Relaxed structures: Sr2PdSn3

In Sr2PdSn3, one Pd atom in 4 was replaced by Li or Pt. All runs used one cell of 24 atoms, in which the atoms and the lattice relaxed.

Sr2PdSn3 (Fmmm), relaxed in r2SCAN (our DFT code):
{"group": "Fmmm", "cell": {"a": 9.407, "b": 9.413, "c": 16.29}, "sites": [["Pd", "8i", 0, 0, 0.1667], ["Sn", "8i", 0, 0, 0.3266], ["Sn", "16n", 0.2406, 0, 0.0865], ["Sr", "8f", 0.25, 0.25, 0.25], ["Sr", "8h", 0, 0.2481, 0]]}

Sr2PdSn3 (Fmmm), relaxed in HSE06 (our DFT code):
{"group": "Fmmm", "cell": {"a": 9.336, "b": 9.433, "c": 16.31}, "sites": [["Pd", "8i", 0, 0, 0.1665], ["Sn", "8i", 0, 0, 0.3271], ["Sn", "16m", 0, 0.2421, 0.0863], ["Sr", "8f", 0.25, 0.25, 0.25], ["Sr", "8g", 0.2465, 0, 0]]}

Sr2PdSn3 (Fmmm), relaxed in HSE12 (our DFT code):
{"group": "Fmmm", "cell": {"a": 9.298, "b": 9.428, "c": 16.307}, "sites": [["Pd", "8i", 0, 0, 0.3335], ["Sn", "8i", 0, 0, 0.1727], ["Sn", "16m", 0, 0.2428, 0.4138], ["Sr", "8f", 0.25, 0.25, 0.25], ["Sr", "8g", 0.2454, 0, 0.5]]}

Sr2PdSn3 (Fmmm), relaxed in LDA (SIESTA):
{"group": "Fmmm", "cell": {"a": 8.823, "b": 9.347, "c": 16.161}, "sites": [["Pd", "8i", 0, 0, 0.3339], ["Sn", "8i", 0, 0, 0.1732], ["Sn", "16m", 0, 0.2427, 0.4137], ["Sr", "8f", 0.25, 0.25, 0.25], ["Sr", "8g", 0.2435, 0, 0.5]]}

Li substituting for Pd in Sr2PdSn3 (Fmmm), 1 in 4, relaxed in r2SCAN (our DFT code):
24
Lattice="9.3873 0 0 0 9.4389 0 0 4.7195 8.1777" pbc="T T T"
Sn 0 2.269 1.422
Sn 4.694 2.419 1.391
Sn 4.694 7.02 1.391
Sn 0 7.17 1.422
Li 4.694 4.719 2.72
Pd 0 9.439 2.738
Sn 0 4.719 2.839
Sn 4.694 9.439 2.832
Sr 2.326 7.151 4.127
Sr 7.061 7.151 4.127
Sr 2.326 11.727 4.127
Sr 7.061 11.727 4.127
Sn 4.694 4.719 5.366
Sn 0 9.439 5.359
Pd 4.694 9.439 5.447
Pd 0 4.719 5.451
Sn 0 6.977 6.779
Sn 4.694 7.166 6.76
Sn 4.694 11.712 6.76
Sn 0 11.901 6.779
Sr 2.342 9.439 8.088
Sr 7.045 9.439 8.088
Sr 2.351 4.719 8.173
Sr 7.036 4.719 8.173

Li substituting for Pd in Sr2PdSn3 (Fmmm), 1 in 4, relaxed in PBEsol (our DFT code):
24
Lattice="9.1 0 0 0 9.4009 0 0 4.7005 8.1391" pbc="T T T"
Sn 0 2.264 1.415
Sn 4.55 2.413 1.389
Sn 4.55 6.988 1.389
Sn 0 7.137 1.415
Li 4.55 4.7 2.708
Pd 0 9.401 2.724
Sn 0 4.7 2.826
Sn 4.55 9.401 2.819
Sr 2.248 7.122 4.105
Sr 6.852 7.122 4.105
Sr 2.248 11.679 4.105
Sr 6.852 11.679 4.105
Sn 4.55 4.7 5.337
Sn 0 9.401 5.337
Pd 0 4.7 5.429
Pd 4.55 9.401 5.422
Sn 0 6.954 6.746
Sn 4.55 7.135 6.728
Sn 4.55 11.667 6.728
Sn 0 11.848 6.746
Sr 2.263 4.7 8.135
Sr 6.837 4.7 8.135
Sr 2.275 9.401 8.05
Sr 6.825 9.401 8.05

Li substituting for Pd in Sr2PdSn3 (Fmmm), 1 in 4, relaxed in HSE06 (our DFT code):
24
Lattice="9.3224 0 0 0 9.4611 0 0 4.7305 8.1929" pbc="T T T"
Sn 0 2.289 1.416
Sn 4.661 2.41 1.389
Sn 4.661 7.051 1.389
Sn 0 7.172 1.416
Li 4.661 4.731 2.724
Pd 0 9.461 2.74
Sn 0 4.731 2.832
Sn 4.661 9.461 2.837
Sr 2.295 7.165 4.133
Sr 7.027 7.165 4.133
Sr 2.295 11.758 4.133
Sr 7.027 11.758 4.133
Sn 4.661 4.731 5.387
Sn 0 9.461 5.379
Pd 0 4.731 5.461
Pd 4.661 9.461 5.462
Sn 0 7.007 6.797
Sn 4.661 7.173 6.776
Sn 4.661 11.749 6.776
Sn 0 11.915 6.797
Sr 2.331 9.461 8.106
Sr 6.991 9.461 8.106
Sr 2.311 4.731 8.19
Sr 7.011 4.731 8.19

Li substituting for Pd in Sr2PdSn3 (Fmmm), 1 in 4, relaxed in LDA (SIESTA):
24
Lattice="8.8558 0 0 0 9.3652 0 0 4.6826 8.0962" pbc="T T T"
Sn 0 2.272 1.407
Sn 4.428 2.404 1.385
Sn 4.428 6.961 1.385
Sn 0 7.093 1.407
Li 4.428 4.683 2.69
Pd 0 9.365 2.704
Sn 0 4.683 2.815
Sn 4.428 9.365 2.798
Sr 2.179 7.1 4.084
Sr 6.677 7.1 4.084
Sr 2.179 11.63 4.084
Sr 6.677 11.63 4.084
Sn 4.428 4.683 5.297
Sn 0 9.365 5.315
Pd 0 4.683 5.414
Pd 4.428 9.365 5.398
Sn 0 6.942 6.716
Sn 4.428 7.094 6.691
Sn 4.428 11.637 6.691
Sn 0 11.789 6.716
Sr 2.235 9.365 7.998
Sr 6.621 9.365 7.998
Sr 2.168 4.683 8.093
Sr 6.687 4.683 8.093

Pt substituting for Pd in Sr2PdSn3 (Fmmm), 1 in 4, relaxed in r2SCAN (our DFT code):
24
Lattice="9.4382 0 0 0 9.3914 0 0 4.6957 8.1317" pbc="T T T"
Sr 2.375 4.696 0.025
Sr 7.063 4.696 0.025
Sr 2.329 9.391 0.003
Sr 7.109 9.391 0.003
Sn 0 2.262 1.405
Sn 4.719 2.439 1.41
Sn 4.719 6.952 1.41
Sn 0 7.129 1.405
Pt 4.719 4.696 2.719
Pd 0 9.391 2.702
Sn 0 4.696 2.822
Sn 4.719 9.391 2.83
Sr 2.362 2.368 4.054
Sr 7.077 2.368 4.054
Sr 2.362 7.023 4.054
Sr 7.077 7.023 4.054
Sn 4.719 4.696 5.317
Sn 0 9.391 5.302
Pd 0 4.696 5.424
Pd 4.719 9.391 5.42
Sn 0 6.96 6.718
Sn 4.719 7.143 6.72
Sn 4.719 11.639 6.72
Sn 0 11.822 6.718

Pt substituting for Pd in Sr2PdSn3 (Fmmm), 1 in 4, relaxed in PBEsol (our DFT code):
24
Lattice="9.1428 0 0 0 9.363 0 0 4.6815 8.0958" pbc="T T T"
Sr 2.314 4.681 0.027
Sr 6.829 4.681 0.027
Sr 2.249 9.363 0.002
Sr 6.894 9.363 0.002
Sn 0 2.256 1.398
Sn 4.571 2.423 1.401
Sn 4.571 6.94 1.401
Sn 0 7.107 1.398
Pt 4.571 4.681 2.702
Pd 0 9.363 2.691
Sn 0 4.681 2.804
Sn 4.571 9.363 2.814
Sr 2.289 2.362 4.037
Sr 6.854 2.362 4.037
Sr 2.289 7.001 4.037
Sr 6.854 7.001 4.037
Sn 4.571 4.681 5.3
Sn 0 9.363 5.284
Pd 0 4.681 5.399
Pd 4.571 9.363 5.398
Sn 0 6.941 6.69
Sn 4.571 7.118 6.691
Sn 4.571 11.608 6.691
Sn 0 11.785 6.69

Pt substituting for Pd in Sr2PdSn3 (Fmmm), 1 in 4, relaxed in HSE06 (our DFT code):
24
Lattice="9.3772 0 0 0 9.4128 0 0 4.7064 8.1395" pbc="T T T"
Sr 2.373 4.706 0.022
Sr 7.004 4.706 0.022
Sr 2.3 9.413 0.004
Sr 7.077 9.413 0.004
Sn 0 2.279 1.403
Sn 4.689 2.435 1.41
Sn 4.689 6.977 1.41
Sn 0 7.134 1.403
Pt 4.689 4.706 2.719
Pd 0 9.413 2.705
Sn 0 4.706 2.816
Sn 4.689 9.413 2.823
Sr 2.345 2.372 4.059
Sr 7.032 2.372 4.059
Sr 2.345 7.041 4.059
Sr 7.032 7.041 4.059
Sn 4.689 4.706 5.326
Sn 0 9.413 5.318
Pd 0 4.706 5.43
Pd 4.689 9.413 5.427
Sn 0 6.988 6.729
Sn 4.689 7.146 6.731
Sn 4.689 11.68 6.731
Sn 0 11.838 6.729

Pt substituting for Pd in Sr2PdSn3 (Fmmm), 1 in 4, relaxed in HSE12 (our DFT code):
24
Lattice="9.3501 0 0 0 9.4083 0 0 4.7042 8.1305" pbc="T T T"
Sr 2.375 4.704 0.02
Sr 6.975 4.704 0.02
Sr 2.286 9.408 0.004
Sr 7.065 9.408 0.004
Sn 0 2.283 1.4
Sn 4.675 2.429 1.407
Sn 4.675 6.979 1.407
Sn 0 7.125 1.4
Pt 4.675 4.704 2.715
Pd 0 9.408 2.703
Sn 0 4.704 2.808
Sn 4.675 9.408 2.816
Sr 2.338 2.369 4.055
Sr 7.012 2.369 4.055
Sr 2.338 7.039 4.055
Sr 7.012 7.039 4.055
Sn 4.675 4.704 5.323
Sn 0 9.408 5.318
Pd 0 4.704 5.424
Pd 4.675 9.408 5.422
Sn 0 6.989 6.723
Sn 4.675 7.136 6.725
Sn 4.675 11.681 6.725
Sn 0 11.827 6.723

Pt substituting for Pd in Sr2PdSn3 (Fmmm), 1 in 4, relaxed in LDA (SIESTA):
24
Lattice="8.8512 0 0 0 9.3397 0 0 4.6699 8.068" pbc="T T T"
Sr 2.273 4.67 0.03
Sr 6.578 4.67 0.03
Sr 2.147 9.34 0.003
Sr 6.704 9.34 0.003
Sn 0 2.266 1.389
Sn 4.426 2.397 1.391
Sn 4.426 6.943 1.391
Sn 0 7.074 1.389
Pt 4.426 4.67 2.687
Pd 0 9.34 2.673
Sn 0 4.67 2.789
Sn 4.426 9.34 2.804
Sr 2.217 2.359 4.022
Sr 6.634 2.359 4.022
Sr 2.217 6.981 4.022
Sr 6.634 6.981 4.022
Sn 4.426 4.67 5.29
Sn 0 9.34 5.267
Pd 0 4.67 5.385
Pd 4.426 9.34 5.387
Sn 0 6.939 6.669
Sn 4.426 7.086 6.672
Sn 4.426 11.594 6.672
Sn 0 11.741 6.669
